Hexagonal TaZrCN from first principles

TaZrCN was derived from TaNbCN (P63mc; itself made from NbN by substitution) by replacing Nb by Zr.

Method
Structure relaxed by r2SCAN in our DFT code. Relaxed separately: the hybrid HSE06 (our DFT code).

Computing times, on virtual CPUs of a shared AMD EPYC server
Method | k-points | One run
r2SCAN (our DFT code) | 13×13×3 | 40 s on 1 CPU
r2SCAN+SOC (our DFT code) | 13×13×3 | 2.1 min on 2 CPUs
MS1 (VASP) | 13×13×3 | not given
HSE06 (our DFT code) | 11×11×3 | 35 s on 4 CPUs
One run is the wall time to compute the 8-atom cell from scratch, at fixed geometry with those k-points, plus any analysis of its bands, orbitals and charges, which differs between methods.

The formation energy's elemental references include diamond-cubic C. The resistivity is only the part that phonons cause in a perfect, ordered crystal, by the Boltzmann equation with harmonic phonons and no thermal expansion. In tests, half of 74 compounds measured 1.1 to 2 times r2SCAN's value, or 1.2 to 2.1 times PBEsol's, in part from their defects. A quarter measured more, carbides often several times as much, and a few about a third less than was computed. Spin-orbit coupling is left out, and can matter with Ta: in tests with Ta, W, Re, Ir and Pt, leaving it out put the resistivity 4 to 36% low. The mean over directions is the inverse of the mean conductivity, and is near a polycrystal's value. HSE06 tends to make a metal's bands too wide and its moments too large, so a GGA is often nearer to measurement.

Structure
data_TaZrCN
_symmetry_space_group_name_H-M 'P63mc'
_symmetry_Int_Tables_number 186
_cell_length_a 3.169
_cell_length_b 3.169
_cell_length_c 10.914
_cell_angle_alpha 90
_cell_angle_beta 90
_cell_angle_gamma 120
loop_
_atom_site_label
_atom_site_fract_x
_atom_site_fract_y
_atom_site_fract_z
C1 0 0 0.0079
N1 0.6667 0.3333 0.2418
Zr1 0.3333 0.6667 0.3848
Ta1 0.3333 0.6667 0.1155

Properties
Property | r2SCAN | HSE06
Formation energy (eV/atom) | −1.199 | −1.147
Volume per atom (Å³) | 11.86 | 11.72
Resistivity from phonons at 300 K (mean over directions), in μΩ cm | 33.5 | n/a

It has no band gap in r2SCAN, and the states at the Fermi level are mainly Ta d and Zr d. It has none in HSE06 either.

Stability
At 0 K, r2SCAN finds no imaginary vibration in a supercell of 400 atoms.